YNi2In4 (I4/mmm)

YNi2In4 was built from YNi2Zn4 (I4/mmm) by replacing Zn by In.

We optimised the atoms and lattice with plane-wave r2SCAN in our DFT code, keeping the symmetry. For comparison we relaxed it with the hybrid HSE06 (our DFT code).

Computing times, on virtual CPUs of a shared AMD EPYC server
Method | k-points | One run
r2SCAN (our DFT code) | 9×9×9 | 73 s on 1 CPU
SCAN+rVV10 (VASP) | 9×9×9 | not given
r2SCAN+rVV10 (our DFT code) | 9×9×9 | 85 s on 4 CPUs
HISS (our DFT code) | 7×7×7 | 40 s on 6 CPUs
HSE06 (our DFT code) | 7×7×7 | 38 s on 6 CPUs
PBEsol+DMFT (w2dynamics) | 8×8×8 | not given
One run is the wall time to compute the 7-atom cell from scratch, at fixed geometry with those k-points, plus any analysis of its bands, orbitals and charges, which differs between methods. DMFT's k-points and times are for primitive cells, which can have fewer atoms, and one run covers its bands and all the iterations of its loop.

The properties listed below are for a state with no moment on Ni. The resistivity is only the part that phonons cause in a perfect, ordered crystal, by the Boltzmann equation with harmonic phonons and no thermal expansion. In tests, half of 74 compounds measured 1.1 to 2 times r2SCAN's value, or 1.2 to 2.1 times PBEsol's, in part from their defects. A quarter measured more, carbides often several times as much, and a few about a third less than was computed. With a mean free path under about 3 nm a real metal's resistivity begins to saturate. That is left out, and may be why PBEsol puts titanium's and vanadium's about 25% high. Vanadium's is 60% high in r2SCAN, which makes its coupling too strong. The mean over directions is the inverse of the mean conductivity, and is near a polycrystal's value. HSE06 tends to make a metal's bands too wide and its moments too large, so a GGA is often nearer to measurement.

The crystal is tetragonal (I4/mmm). Its primitive cell in POSCAR format:
YNi2In4
1.0
-3.5355 3.5355 2.7318
3.5355 -3.5355 2.7318
3.5355 3.5355 -2.7318
Ni In Y
2 4 1
Direct
0.75 0.25 0.5
0.25 0.75 0.5
0.297 0.297 0.5941
0.703 0.703 0.4059
0.297 0.703 0
0.703 0.297 0
0 0 0

Formation energy (eV/atom): r2SCAN gives −0.098, HSE06 gives −0.127
Volume per atom (Å³): r2SCAN gives 19.51, HSE06 gives 19.56
Resistivity from phonons at 300 K (mean over directions), in μΩ cm: r2SCAN gives 65.5

It has no band gap in r2SCAN, and the states at the Fermi level are mainly Ni d and Y d. It has none in HISS or HSE06 either. Dynamical mean-field theory (PBEsol+DMFT in w2dynamics; U = 8.5 eV and J = 0.93 eV on Ni d) describes the paramagnet at 600 K. Such results depend on U and J. The paramagnet is a Fermi liquid. It has a mass enhancement of 1.2 and no large unscreened d moment.

At 0 K, r2SCAN finds no imaginary vibration in a supercell of 56 atoms, though the machine-learned potential SevenNet-l3i5 finds it unstable against strain.